Relaxed structures: GeO2

Films of GeO2 were cut with (001), (100) or (110) faces. Each has the bulk's composition, and bare surfaces. The in-plane lattice was held at the bulk's, and all atoms relaxed.

The (001) surface of GeO2 (C2/m), 10.5 Å film, relaxed in HSE06:
21
Lattice="2.861 0 0 -1.4305 6.8141 0 0 0 23.6591" pbc="T T F"
O 1.431 0.476 6.408
Ge 1.431 6.759 7.358
O 0 5.637 8.085
O 1.431 3.429 8.63
O 0 1.078 8.797
Ge 0 4.375 9.423
Ge 1.431 1.882 9.755
O 1.431 5.163 10.38
O 0 2.771 10.56
O 1.431 0.5 11.035
Ge 1.431 6.387 11.83
O 0 5.461 12.624
O 1.431 3.19 13.099
O 0 0.798 13.279
Ge 0 4.079 13.904
Ge 1.431 1.586 14.236
O 1.431 4.883 14.862
O 0 2.532 15.029
O 1.431 0.323 15.574
Ge 1.431 6.016 16.302
O 0 5.484 17.252

The (001) surface of GeO2 (C2/m), 10.5 Å film, relaxed in PBEsol:
21
Lattice="2.8809 0 0 -1.4405 6.8434 0 0 0 23.6591" pbc="T T F"
O 1.44 0.517 6.383
Ge 1.44 6.799 7.338
O 0 5.659 8.048
O 1.44 3.443 8.601
O 0 1.084 8.797
Ge 0 4.398 9.408
Ge 1.44 1.898 9.753
O 1.44 5.199 10.361
O 0 2.796 10.574
O 1.44 0.514 11.045
Ge 1.44 6.415 11.83
O 0 5.472 12.615
O 1.44 3.19 13.085
O 0 0.787 13.298
Ge 0 4.088 13.906
Ge 1.44 1.588 14.251
O 1.44 4.903 14.862
O 0 2.543 15.059
O 1.44 0.327 15.611
Ge 1.44 6.031 16.321
O 0 5.469 17.276

The (001) surface of GeO2 (C2/m), 10.5 Å film, relaxed in r2SCAN:
21
Lattice="2.8686 0 0 -1.4343 6.821 0 0 0 23.6591" pbc="T T F"
O 1.434 0.51 6.413
Ge 1.434 6.779 7.359
O 0 5.647 8.078
O 1.434 3.432 8.624
O 0 1.081 8.808
Ge 0 4.383 9.42
Ge 1.434 1.889 9.765
O 1.434 5.178 10.374
O 0 2.785 10.575
O 1.434 0.509 11.042
Ge 1.434 6.394 11.83
O 0 5.458 12.617
O 1.434 3.182 13.085
O 0 0.788 13.285
Ge 0 4.077 13.894
Ge 1.434 1.583 14.239
O 1.434 4.886 14.851
O 0 2.534 15.035
O 1.434 0.32 15.581
Ge 1.434 6.009 16.3
O 0 5.457 17.246

The (001) surface of GeO2 (C2/m), 10.5 Å film, relaxed in r2SCAN+rVV10:
21
Lattice="2.8665 0 0 -1.4333 6.8099 0 0 0 23.6591" pbc="T T F"
O 1.433 0.518 6.432
Ge 1.433 6.771 7.375
O 0 5.639 8.091
O 1.433 3.424 8.632
O 0 1.079 8.824
Ge 0 4.375 9.43
Ge 1.433 1.888 9.777
O 1.433 5.169 10.381
O 0 2.784 10.589
O 1.433 0.508 11.045
Ge 1.433 6.383 11.83
O 0 5.449 12.614
O 1.433 3.173 13.07
O 0 0.788 13.278
Ge 0 4.069 13.882
Ge 1.433 1.582 14.229
O 1.433 4.878 14.835
O 0 2.533 15.027
O 1.433 0.318 15.568
Ge 1.433 5.996 16.284
O 0 5.439 17.228

The (100) surface of GeO2 (C2/m), 13.7 Å film, relaxed in HSE06:
18
Lattice="2.861 0 0 0 4.5054 0 0 0 26.0421" pbc="T T F"
O 1.431 3.172 6.469
Ge 0 2.68 7.447
O 1.431 1.609 8.236
O 0 3.951 8.776
Ge 1.431 0.348 9.613
O 0 1.207 10.468
O 1.431 3.492 10.946
Ge 0 2.578 11.77
O 1.431 1.775 12.691
O 0 3.698 13.351
Ge 1.431 2.895 14.272
O 0 1.981 15.096
O 1.431 4.266 15.574
Ge 0 0.62 16.429
O 1.431 1.522 17.266
O 0 3.864 17.806
Ge 1.431 2.793 18.596
O 0 2.302 19.573

The (100) surface of GeO2 (C2/m), 13.7 Å film, relaxed in PBEsol:
18
Lattice="2.8809 0 0 0 4.523 0 0 0 26.0421" pbc="T T F"
O 1.44 3.205 6.427
Ge 0 2.692 7.415
O 1.44 1.609 8.197
O 0 3.963 8.761
Ge 1.44 0.351 9.595
O 0 1.22 10.45
O 1.44 3.514 10.942
Ge 0 2.592 11.766
O 1.44 1.766 12.688
O 0 3.729 13.354
Ge 1.44 2.902 14.276
O 0 1.981 15.1
O 1.44 4.275 15.592
Ge 0 0.62 16.447
O 1.44 1.532 17.282
O 0 3.885 17.845
Ge 1.44 2.802 18.627
O 0 2.289 19.615

The (100) surface of GeO2 (C2/m), 13.7 Å film, relaxed in r2SCAN:
18
Lattice="2.8686 0 0 0 4.498 0 0 0 26.0421" pbc="T T F"
O 1.434 3.189 6.457
Ge 0 2.679 7.433
O 1.434 1.602 8.22
O 0 3.938 8.774
Ge 1.434 0.347 9.607
O 0 1.213 10.459
O 1.434 3.493 10.948
Ge 0 2.574 11.77
O 1.434 1.761 12.691
O 0 3.703 13.351
Ge 1.434 2.89 14.273
O 0 1.971 15.094
O 1.434 4.251 15.583
Ge 0 0.619 16.435
O 1.434 1.526 17.268
O 0 3.862 17.823
Ge 1.434 2.785 18.609
O 0 2.276 19.585

The (100) surface of GeO2 (C2/m), 13.7 Å film, relaxed in r2SCAN+rVV10:
18
Lattice="2.8665 0 0 0 4.4694 0 0 0 26.0421" pbc="T T F"
O 1.433 3.179 6.461
Ge 0 2.659 7.433
O 1.433 1.581 8.213
O 0 3.9 8.787
Ge 1.433 0.343 9.611
O 0 1.215 10.455
O 1.433 3.479 10.958
Ge 0 2.559 11.773
O 1.433 1.74 12.692
O 0 3.689 13.35
Ge 1.433 2.871 14.269
O 0 1.95 15.084
O 1.433 4.215 15.587
Ge 0 0.617 16.431
O 1.433 1.53 17.255
O 0 3.849 17.829
Ge 1.433 2.77 18.609
O 0 2.251 19.581

The (110) surface of GeO2 (C2/m), 11.3 Å film, relaxed in HSE06:
36
Lattice="4.5054 0.0063 0 -0.3128 6.9556 0 0 0 23.9152" pbc="T T F"
O 0.516 6.352 6.473
O 2.743 3.844 6.873
Ge 1.761 5.263 7.039
O 1.249 1.863 7.423
Ge 0.184 0.519 7.818
O 2.82 6.386 8.021
Ge 2.186 2.956 8.521
O 1.017 4.593 8.526
O 3.617 1.756 8.902
O 0.858 0.024 9.418
Ge 1.948 5.736 9.704
O 3.031 4.195 9.848
O 1.347 2.481 10.241
Ge -0.03 1.248 10.54
O 2.837 6.871 10.859
O 1.132 5.126 11.243
Ge 2.266 3.569 11.453
O 3.643 2.33 11.778
O 0.867 0.635 12.137
Ge 1.93 6.352 12.462
O 3.064 4.795 12.672
O 1.36 3.05 13.056
Ge 0.034 1.711 13.376
O 3.162 0.485 13.675
O 1.165 5.726 14.068
Ge 2.249 4.185 14.211
O 3.652 2.942 14.497
O 0.892 1.21 15.013
Ge 2.324 0.009 15.395
O 3.18 5.328 15.389
O 1.377 3.535 15.895
Ge 4.325 2.446 16.098
O 3.26 1.102 16.492
Ge 2.435 4.658 16.876
O 1.454 6.077 17.042
O 3.681 3.569 17.442

The (110) surface of GeO2 (C2/m), 11.3 Å film, relaxed in PBEsol:
36
Lattice="4.523 0.0013 0 -0.3218 6.9859 0 0 0 23.9152" pbc="T T F"
O 0.487 6.356 6.421
O 2.749 3.848 6.832
Ge 1.747 5.269 7.008
O 1.274 1.851 7.364
Ge 0.189 0.51 7.786
O 2.806 6.412 7.996
Ge 2.187 2.958 8.497
O 0.992 4.595 8.508
O 3.642 1.765 8.874
O 0.844 0.004 9.405
Ge 1.946 5.753 9.688
O 3.057 4.213 9.832
O 1.363 2.477 10.227
Ge -0.035 1.251 10.529
O 2.827 6.904 10.853
O 1.113 5.135 11.238
Ge 2.278 3.584 11.448
O 3.67 2.349 11.777
O 0.854 0.624 12.138
Ge 1.924 6.375 12.467
O 3.089 4.824 12.677
O 1.375 3.055 13.062
Ge 0.036 1.721 13.386
O 3.161 0.496 13.688
O 1.145 5.746 14.084
Ge 2.257 4.207 14.227
O 3.68 2.97 14.51
O 0.882 1.209 15.041
Ge 2.337 0.015 15.418
O 3.21 5.364 15.407
O 1.397 3.548 15.919
Ge 4.335 2.463 16.13
O 3.25 1.122 16.551
Ge 2.455 4.69 16.907
O 1.453 6.112 17.084
O 3.715 3.603 17.494

The (110) surface of GeO2 (C2/m), 11.3 Å film, relaxed in r2SCAN:
36
Lattice="4.498 0.001 0 -0.3205 6.9628 0 0 0 23.9152" pbc="T T F"
O 0.499 6.342 6.453
O 2.755 3.841 6.863
Ge 1.751 5.253 7.022
O 1.259 1.851 7.4
Ge 0.183 0.511 7.802
O 2.802 6.387 8.01
Ge 2.183 2.95 8.513
O 1.001 4.582 8.514
O 3.614 1.756 8.893
O 0.852 0.014 9.411
Ge 1.931 5.735 9.697
O 3.035 4.202 9.845
O 1.348 2.475 10.237
Ge -0.032 1.245 10.536
O 2.818 6.877 10.855
O 1.111 5.121 11.241
Ge 2.265 3.571 11.452
O 3.639 2.334 11.778
O 0.86 0.629 12.138
Ge 1.913 6.354 12.463
O 3.067 4.805 12.675
O 1.36 3.049 13.06
Ge 0.033 1.717 13.379
O 3.15 0.488 13.678
O 1.143 5.724 14.07
Ge 2.247 4.191 14.218
O 3.647 2.949 14.504
O 0.884 1.207 15.022
Ge 2.315 0.013 15.402
O 3.177 5.344 15.402
O 1.376 3.539 15.905
Ge 4.315 2.452 16.113
O 3.24 1.112 16.515
Ge 2.427 4.673 16.893
O 1.423 6.084 17.053
O 3.679 3.584 17.462

The (110) surface of GeO2 (C2/m), 11.3 Å film, relaxed in r2SCAN+rVV10:
36
Lattice="4.4694 -0.0009 0 -0.3214 6.9517 0 0 0 23.9152" pbc="T T F"
O 0.489 6.327 6.451
O 2.754 3.833 6.872
Ge 1.737 5.236 7.023
O 1.252 1.849 7.395
Ge 0.181 0.509 7.801
O 2.779 6.375 8.014
Ge 2.171 2.944 8.516
O 0.985 4.566 8.515
O 3.59 1.75 8.898
O 0.85 0.013 9.41
Ge 1.916 5.721 9.698
O 3.024 4.197 9.848
O 1.338 2.472 10.237
Ge -0.032 1.241 10.537
O 2.801 6.861 10.857
O 1.093 5.109 11.241
Ge 2.25 3.567 11.453
O 3.61 2.325 11.779
O 0.859 0.631 12.136
Ge 1.897 6.341 12.463
O 3.055 4.799 12.674
O 1.347 3.047 13.058
Ge 0.032 1.716 13.378
O 3.131 0.485 13.679
O 1.123 5.711 14.067
Ge 2.231 4.187 14.218
O 3.619 2.943 14.505
O 0.879 1.206 15.018
Ge 2.298 0.012 15.399
O 3.162 5.342 15.401
O 1.368 3.533 15.901
Ge 4.287 2.447 16.114
O 3.217 1.108 16.52
Ge 2.411 4.672 16.893
O 1.394 6.075 17.043
O 3.658 3.582 17.464
